Relaxed structures: K2NaMnCl6

In K2NaMnCl6, one K atom in 6 was replaced by Sr, Cs or Ba. All runs used one cell of 30 atoms, in which the atoms and the lattice relaxed.

K2NaMnCl6 (I4/m), spin-polarized, relaxed in r2SCAN+rVV10:
{"group": "I4/m", "cell": {"a": 6.817, "c": 10.63}, "sites": [["Cl", "4e", 0, 0, 0.2549], ["Cl", "8h", 0.1642, 0.2927, 0.5], ["K", "4d", 0, 0.5, 0.25], ["Mn", "2b", 0, 0, 0.5], ["Na", "2a", 0, 0, 0]]}

Sr substituting for K in K2NaMnCl6 (I4/m), 1 in 6, spin-polarized, relaxed in r2SCAN:
30
Lattice="-0.0191 7.2233 0.0623 7.2206 -0.0171 -0.1461 -3.2925 3.4521 -14.7141" pbc="T T T"
Na 3.821 3.609 -14.826
Cl -1.831 5.796 -14.399
Cl -1.127 9.296 -14.448
Cl 0.891 6.952 -12.499
K 3.985 7.575 -12.382
K 0.103 3.92 -12.263
Cl 3.254 3.447 -12.139
Cl -1.352 9.26 -10.158
Cl -2.089 5.429 -10.131
Mn 3.822 3.518 -9.901
Na 0.254 7.127 -9.891
Cl 2.528 8.827 -9.452
Cl 1.801 4.992 -9.412
Cl 4.389 3.576 -7.651
K 0.277 3.108 -7.515
K 3.738 6.705 -7.389
Cl -0.268 7.182 -7.156
Cl 1.34 5.073 -5.205
Na 3.801 3.385 -4.981
Cl 2.464 8.292 -4.979
Mn 0.169 7.079 -4.89
Cl -1 1.857 -4.671
Cl 5.2 5.694 -4.555
Cl 0.565 6.982 -2.567
Cl 2.975 3.859 -2.45
Sr 3.52 6.77 -2.378
K -0.071 3.64 -2.331
Cl 4.869 1.584 -0.785
Cl 5.452 5.226 -0.525
Mn 3.511 3.672 -0.068

Sr substituting for K in K2NaMnCl6 (I4/m), 1 in 6, spin-polarized, relaxed in PBEsol:
30
Lattice="-0.0075 7.1215 0.1615 7.2145 -0.0075 -0.1201 -3.3363 3.195 -14.5899" pbc="T T T"
Na 3.728 3.274 -14.661
Cl -1.868 5.489 -14.262
Cl -1.179 8.922 -14.284
Cl 0.76 6.569 -12.384
K 0.059 3.513 -12.192
Cl 3.278 3.571 -12.003
K 3.833 6.9 -11.981
Cl -1.603 8.765 -10.067
Cl -1.733 4.999 -9.856
Mn 3.829 3.341 -9.772
Na 0.261 6.889 -9.734
Cl 2.247 8.765 -9.402
Cl 2.142 5.084 -9.162
K 0.223 3.211 -7.566
Cl 4.352 3.107 -7.527
K 3.886 6.908 -7.281
Cl -0.161 7.132 -6.986
Cl 1.262 4.95 -5.065
Na 3.751 3.355 -4.912
Mn 0.177 6.954 -4.74
Cl 2.483 8.11 -4.73
Cl -0.968 1.798 -4.622
Cl 5.173 5.62 -4.441
Cl 2.938 3.767 -2.357
Cl 0.526 6.799 -2.447
K -0.097 3.56 -2.286
Sr 3.478 6.644 -2.271
Cl 4.812 1.502 -0.748
Cl 5.369 5.062 -0.446
Mn 3.467 3.575 -0.036

Sr substituting for K in K2NaMnCl6 (I4/m), 1 in 6, spin-polarized, relaxed in r2SCAN+rVV10:
30
Lattice="-0.019 7.1489 0.068 7.137 -0.0171 -0.1442 -3.2559 3.4042 -14.5928" pbc="T T T"
Na 3.794 3.556 -14.696
Cl -1.798 5.728 -14.266
Cl -1.097 9.2 -14.307
Cl 0.891 6.894 -12.384
K 3.951 7.507 -12.279
K 0.104 3.893 -12.154
Cl 3.212 3.423 -12.058
Cl -1.323 9.171 -10.082
Cl -2.065 5.398 -10.048
Mn 3.778 3.476 -9.825
Na 0.242 7.045 -9.793
Cl 2.496 8.699 -9.388
Cl 1.759 4.917 -9.332
Cl 4.344 3.517 -7.586
K 0.296 3.031 -7.42
K 3.681 6.623 -7.325
Cl -0.287 7.073 -7.121
Cl 1.353 4.981 -5.145
Na 3.73 3.357 -4.952
Cl 2.403 8.218 -4.955
Cl 6.075 1.824 -4.784
Mn 0.146 6.992 -4.849
Cl 5.137 5.613 -4.515
Cl 0.547 6.926 -2.514
Cl 2.952 3.802 -2.409
Sr 3.482 6.727 -2.367
K -0.076 3.58 -2.34
Cl 4.834 1.567 -0.746
Cl 5.416 5.163 -0.513
Mn 3.489 3.643 -0.055

Cs substituting for K in K2NaMnCl6 (I4/m), 1 in 6, spin-polarized, relaxed in r2SCAN:
{"group": "I-4", "cell": {"a": 6.952, "c": 32.175}, "sites": [["Cl", "4e", 0, 0, 0.0837], ["Cl", "4e", 0, 0, 0.2473], ["Cl", "4e", 0, 0, 0.4187], ["Cl", "8g", 0.1639, 0.2874, 0.5005], ["Cl", "8g", 0.1722, 0.2825, 0.8334], ["Cl", "8g", 0.1747, 0.2789, 0.1622], ["Cs", "2c", 0, 0.5, 0.25], ["K", "2d", 0, 0.5, 0.75], ["K", "4f", 0, 0.5, 0.0817], ["K", "4f", 0, 0.5, 0.5841], ["Mn", "2b", 0, 0, 0.5], ["Mn", "4e", 0, 0, 0.1645], ["Na", "2a", 0, 0, 0], ["Na", "4e", 0, 0, 0.3332]]}

Cs substituting for K in K2NaMnCl6 (I4/m), 1 in 6, spin-polarized, relaxed in PBEsol:
{"group": "I-4", "cell": {"a": 6.892, "c": 31.967}, "sites": [["Cl", "4e", 0, 0, 0.0841], ["Cl", "4e", 0, 0, 0.2469], ["Cl", "4e", 0, 0, 0.419], ["Cl", "8g", 0.1594, 0.2887, 0.5006], ["Cl", "8g", 0.1672, 0.2843, 0.8333], ["Cl", "8g", 0.1695, 0.2812, 0.1623], ["Cs", "2c", 0, 0.5, 0.25], ["K", "2d", 0, 0.5, 0.75], ["K", "4f", 0, 0.5, 0.0817], ["K", "4f", 0, 0.5, 0.5841], ["Mn", "2b", 0, 0, 0.5], ["Mn", "4e", 0, 0, 0.1647], ["Na", "2a", 0, 0, 0], ["Na", "4e", 0, 0, 0.3331]]}

Cs substituting for K in K2NaMnCl6 (I4/m), 1 in 6, spin-polarized, relaxed in r2SCAN+rVV10:
{"group": "I-4", "cell": {"a": 6.88, "c": 31.935}, "sites": [["Cl", "4e", 0, 0, 0.0838], ["Cl", "4e", 0, 0, 0.2473], ["Cl", "4e", 0, 0, 0.4186], ["Cl", "8g", 0.1648, 0.29, 0.5006], ["Cl", "8g", 0.1729, 0.2852, 0.8333], ["Cl", "8g", 0.1755, 0.2815, 0.1621], ["Cs", "2c", 0, 0.5, 0.25], ["K", "2d", 0, 0.5, 0.75], ["K", "4f", 0, 0.5, 0.0816], ["K", "4f", 0, 0.5, 0.5842], ["Mn", "2b", 0, 0, 0.5], ["Mn", "4e", 0, 0, 0.1646], ["Na", "2a", 0, 0, 0], ["Na", "4e", 0, 0, 0.3331]]}

Ba substituting for K in K2NaMnCl6 (I4/m), 1 in 6, spin-polarized, relaxed in r2SCAN:
{"group": "I-4", "cell": {"a": 6.945, "c": 31.899}, "sites": [["Ba", "2c", 0, 0.5, 0.25], ["Cl", "4e", 0, 0, 0.0864], ["Cl", "4e", 0, 0, 0.2492], ["Cl", "4e", 0, 0, 0.4193], ["Cl", "8g", 0.1633, 0.2897, 0.5001], ["Cl", "8g", 0.1733, 0.2998, 0.1695], ["Cl", "8g", 0.1737, 0.2913, 0.8313], ["K", "2d", 0, 0.5, 0.75], ["K", "4f", 0, 0.5, 0.0846], ["K", "4f", 0, 0.5, 0.5849], ["Mn", "2b", 0, 0, 0.5], ["Mn", "4e", 0, 0, 0.1657], ["Na", "2a", 0, 0, 0], ["Na", "4e", 0, 0, 0.3358]]}

Ba substituting for K in K2NaMnCl6 (I4/m), 1 in 6, spin-polarized, relaxed in PBEsol:
{"group": "I-4", "cell": {"a": 6.884, "c": 31.658}, "sites": [["Ba", "2c", 0, 0.5, 0.25], ["Cl", "4e", 0, 0, 0.0873], ["Cl", "4e", 0, 0, 0.2489], ["Cl", "4e", 0, 0, 0.4195], ["Cl", "8g", 0.1597, 0.2911, 0.5], ["Cl", "8g", 0.1696, 0.3007, 0.1702], ["Cl", "8g", 0.1697, 0.2914, 0.8312], ["K", "2d", 0, 0.5, 0.75], ["K", "4f", 0, 0.5, 0.0849], ["K", "4f", 0, 0.5, 0.5848], ["Mn", "2b", 0, 0, 0.5], ["Mn", "4e", 0, 0, 0.166], ["Na", "2a", 0, 0, 0], ["Na", "4e", 0, 0, 0.3357]]}

Ba substituting for K in K2NaMnCl6 (I4/m), 1 in 6, spin-polarized, relaxed in r2SCAN+rVV10:
{"group": "I-4", "cell": {"a": 6.88, "c": 31.67}, "sites": [["Ba", "2c", 0, 0.5, 0.25], ["Cl", "4e", 0, 0, 0.0861], ["Cl", "4e", 0, 0, 0.2492], ["Cl", "4e", 0, 0, 0.4192], ["Cl", "8g", 0.1642, 0.2919, 0.5001], ["Cl", "8g", 0.174, 0.3008, 0.1691], ["Cl", "8g", 0.1745, 0.2933, 0.8312], ["K", "2d", 0, 0.5, 0.75], ["K", "4f", 0, 0.5, 0.0844], ["K", "4f", 0, 0.5, 0.5849], ["Mn", "2b", 0, 0, 0.5], ["Mn", "4e", 0, 0, 0.1656], ["Na", "2a", 0, 0, 0], ["Na", "4e", 0, 0, 0.3358]]}
